Trigonal Pb2HgGa2O6 from first principles

This crystal was built from Ba2HgB2O6 (R-3m; itself made from Ba2MgB2O6 by substitution) by replacing B by Ga, then replacing Ba by Pb.

Method
Structure relaxed by PBEsol in the program VASP. Also run on that structure: the hybrid HSE06@PBE (GPAW) and r2SCAN (VASP). Relaxed separately: the machine-learned potential MACE-MPA-0.

Computing times, on virtual CPUs of a shared server
Method | k-points | One run
PBEsol (VASP) | 6×6×6 | not given
r2SCAN (VASP) | 6×6×6 | not given
HSE06@PBE (GPAW) | 3×3×3 | 3.2 min on 4 CPUs
MACE-MPA-0 | n/a | under 1 s on 1 CPU
One run is the wall time to compute the 11-atom cell from scratch, at fixed geometry with those k-points, plus any analysis of its bands, orbitals and charges, which differs between methods.

A machine-learned potential finds that this structure, once disturbed, distorts and gains at least 229 meV per atom. Spin-orbit coupling is left out of the properties listed below, though the crystal holds Hg and Pb.

Structure
The crystal is trigonal, R-3m (No. 166, hexagonal axes), with a = 5.920 Å, c = 18.214 Å. Its sites are Ga 6c (0, 0, 0.4212); O 18h (0.1596, 0.3191, 0.0935); Pb 6c (0, 0, 0.1854); Hg 3a (0, 0, 0). Ga has 3 O at 1.78 Å; Hg has 6 O at 2.36 Å; Pb has 3 O at 2.34 Å.

Properties
Property | Method and value
Band gap (eV) | PBEsol gives 1.31, HSE06@PBE gives 2.94, r2SCAN gives 1.82
Formation energy (eV/atom) | PBEsol gives −1.082, MACE-MPA-0 gives −1.198
Volume per atom (Å³) | PBEsol gives 16.75, MACE-MPA-0 gives 17.66
Bulk modulus (GPa) | MACE-MPA-0 gives 45
Harmonic-mean electron mass (m_e) | PBEsol gives 0.343

In PBEsol the gap is nearly direct; the valence edge is mainly O p.

Stability
At 0 K, MACE-MPA-0 finds it unstable, with imaginary vibration at the zone centre (down to 111i cm⁻¹).